Relaxed structures: SnSi3C2Ge2

In SnSi3C2Ge2, every Sn atom was replaced by Zr, Nb or Pb. Each began in the structure of SnSi3C2Ge2, and the atoms and the lattice relaxed within its symmetry.

SnSi3C2Ge2 (Amm2), unstable to distortion according to a learned potential, relaxed in r2SCAN (VASP):
{"group": "Amm2", "cell": {"a": 3.784, "b": 6.426, "c": 10.783}, "sites": [["C", "2a", 0, 0, 0.3722], ["C", "2a", 0, 0, 0.8676], ["Ge", "4e", 0.5, 0.2054, 0.1447], ["Si", "2b", 0.5, 0, 0.9408], ["Si", "4d", 0, 0.2454, 0.2756], ["Sn", "2b", 0.5, 0, 0.4787]]}

SnSi3C2Ge2 (Amm2), unstable to distortion according to a learned potential, relaxed in PBEsol (GPAW):
{"group": "Amm2", "cell": {"a": 3.804, "b": 6.36, "c": 10.819}, "sites": [["C", "2a", 0, 0, 0.373], ["C", "2a", 0, 0, 0.8702], ["Ge", "4e", 0.5, 0.2062, 0.1455], ["Si", "2b", 0.5, 0, 0.9377], ["Si", "4d", 0, 0.2469, 0.2763], ["Sn", "2b", 0.5, 0, 0.4754]]}

SnSi3C2Ge2 (Amm2), unstable to distortion according to a learned potential, relaxed in PBE (CP2K):
{"group": "Amm2", "cell": {"a": 3.837, "b": 6.411, "c": 11.017}, "sites": [["C", "2a", 0, 0, 0.3705], ["C", "2a", 0, 0, 0.8684], ["Ge", "4e", 0.5, 0.2055, 0.1471], ["Si", "2b", 0.5, 0, 0.9372], ["Si", "4d", 0, 0.2473, 0.2765], ["Sn", "2b", 0.5, 0, 0.4766]]}

ZrSi3C2Ge2 (Amm2), unstable to distortion according to a learned potential, relaxed in PBEsol (GPAW):
{"group": "Amm2", "cell": {"a": 3.794, "b": 6.147, "c": 11.222}, "sites": [["C", "2a", 0, 0, 0.3725], ["C", "2a", 0, 0, 0.8724], ["Ge", "4e", 0.5, 0.2215, 0.146], ["Si", "2b", 0.5, 0, 0.9459], ["Si", "4d", 0, 0.2442, 0.2787], ["Zr", "2b", 0.5, 0, 0.4597]]}

ZrSi3C2Ge2 (Amm2), unstable to distortion according to a learned potential, relaxed in PBE (CP2K):
{"group": "Amm2", "cell": {"a": 3.815, "b": 6.188, "c": 11.427}, "sites": [["C", "2a", 0, 0, 0.371], ["C", "2a", 0, 0, 0.8703], ["Ge", "4e", 0.5, 0.2249, 0.1469], ["Si", "2b", 0.5, 0, 0.9469], ["Si", "4d", 0, 0.2437, 0.2789], ["Zr", "2b", 0.5, 0, 0.4602]]}

NbSi3C2Ge2 (Amm2), unstable to distortion according to a learned potential, relaxed in r2SCAN (VASP):
{"group": "Amm2", "cell": {"a": 3.699, "b": 6.176, "c": 11.046}, "sites": [["C", "2a", 0, 0, 0.3739], ["C", "2a", 0, 0, 0.8732], ["Ge", "4e", 0.5, 0.2433, 0.1416], ["Nb", "2b", 0.5, 0, 0.4596], ["Si", "2b", 0.5, 0, 0.9534], ["Si", "4d", 0, 0.2459, 0.2784]]}

NbSi3C2Ge2 (Amm2), unstable to distortion according to a learned potential, relaxed in PBEsol (GPAW):
{"group": "Amm2", "cell": {"a": 3.675, "b": 6.133, "c": 11.122}, "sites": [["C", "2a", 0, 0, 0.3755], ["C", "2a", 0, 0, 0.8744], ["Ge", "4e", 0.5, 0.2432, 0.1404], ["Nb", "2b", 0.5, 0, 0.4591], ["Si", "2b", 0.5, 0, 0.9517], ["Si", "4d", 0, 0.2457, 0.2792]]}

NbSi3C2Ge2 (Amm2), unstable to distortion according to a learned potential, relaxed in PBE (CP2K):
{"group": "Amm2", "cell": {"a": 3.71, "b": 6.181, "c": 11.248}, "sites": [["C", "2a", 0, 0, 0.3741], ["C", "2a", 0, 0, 0.873], ["Ge", "4e", 0.5, 0.2438, 0.1417], ["Nb", "2b", 0.5, 0, 0.4592], ["Si", "2b", 0.5, 0, 0.9517], ["Si", "4d", 0, 0.2459, 0.2794]]}

PbSi3C2Ge2 (Amm2), unstable to distortion according to a learned potential, relaxed in r2SCAN (VASP):
{"group": "Amm2", "cell": {"a": 3.803, "b": 6.507, "c": 11.089}, "sites": [["C", "2a", 0, 0, 0.3626], ["C", "2a", 0, 0, 0.865], ["Ge", "4e", 0.5, 0.1941, 0.1485], ["Pb", "2b", 0.5, 0, 0.4823], ["Si", "2b", 0.5, 0, 0.945], ["Si", "4d", 0, 0.2467, 0.274]]}

PbSi3C2Ge2 (Amm2), unstable to distortion according to a learned potential, relaxed in PBEsol (GPAW):
{"group": "Amm2", "cell": {"a": 3.828, "b": 6.429, "c": 11.077}, "sites": [["C", "2a", 0, 0, 0.3641], ["C", "2a", 0, 0, 0.8686], ["Ge", "4e", 0.5, 0.1974, 0.1491], ["Pb", "2b", 0.5, 0, 0.4785], ["Si", "2b", 0.5, 0, 0.9403], ["Si", "4d", 0, 0.2491, 0.2752]]}

PbSi3C2Ge2 (Amm2), unstable to distortion according to a learned potential, relaxed in PBE (CP2K):
{"group": "Amm2", "cell": {"a": 3.871, "b": 6.48, "c": 11.337}, "sites": [["C", "2a", 0, 0, 0.361], ["C", "2a", 0, 0, 0.8659], ["Ge", "4e", 0.5, 0.1967, 0.1514], ["Pb", "2b", 0.5, 0, 0.479], ["Si", "2b", 0.5, 0, 0.9405], ["Si", "4d", 0, 0.2494, 0.2754]]}
